Tetragonal Bi4As from first principles

This crystal was modelled from Bi4Sb (I4/mmm; itself made from Bi by substitution) by replacing Sb by P, then replacing P by As.

The geometry is from PBE (VASP, 500 eV cutoff) under symmetry constraints. Values from the machine-learned potential MACE-MPA-0 follow a separate relaxation.

Computing times, on virtual CPUs of a shared server
Method | k-points | One run
PBE (VASP) | 9×9×9 | 3 min on 1 CPU
r2SCAN+D3(BJ) (VASP) | 9×9×9 | 3.2 min on 1 CPU
MACE-MPA-0 | n/a | under 1 s on 1 CPU
One run is the wall time to compute the 5-atom cell from scratch, at fixed geometry with those k-points, plus any analysis of its bands, orbitals and charges, which differs between methods.

A machine-learned potential finds that this structure, once disturbed, distorts and gains at least 136 meV per atom. The density of states is a broadened average over interpolated bands, and can be 20% or more from the value at the Fermi level itself.

Property | Method and value
Formation energy (eV/atom) | PBE gives 0.180, MACE-MPA-0 gives 0.153
Volume per atom (Å³) | PBE gives 29.56, MACE-MPA-0 gives 29.46
Bulk modulus (GPa) | MACE-MPA-0 gives 40
Density of states at E_F (states/eV per atom) | PBE gives 0.65
Shear modulus (GPa) | MACE-MPA-0 gives 9
Highest phonon at Γ (cm⁻¹) | MACE-MPA-0 gives 72

It has no band gap in PBE, and the states at the Fermi level are mainly Bi p.

At 0 K, local-orbital PBE in the program CP2K finds it unstable, with imaginary vibration at the zone centre (down to 34i cm⁻¹). In PBE it is unstable against its elements.

The crystal is tetragonal (I4/mmm). Its primitive cell in JSON:
{"lattice_angstrom": [[0.0, -3.8352, 0.0], [-3.8352, 0.0, 0.0], [1.9176, -1.9176, -10.0503]], "species": ["As", "Bi", "Bi", "Bi", "Bi"], "fractional": [[0.0, 0.0, 0.0], [0.7967, 0.2033, 0.4066], [0.4184, 0.5816, 0.1632], [0.5816, 0.4184, 0.8368], [0.2033, 0.7967, 0.5934]]}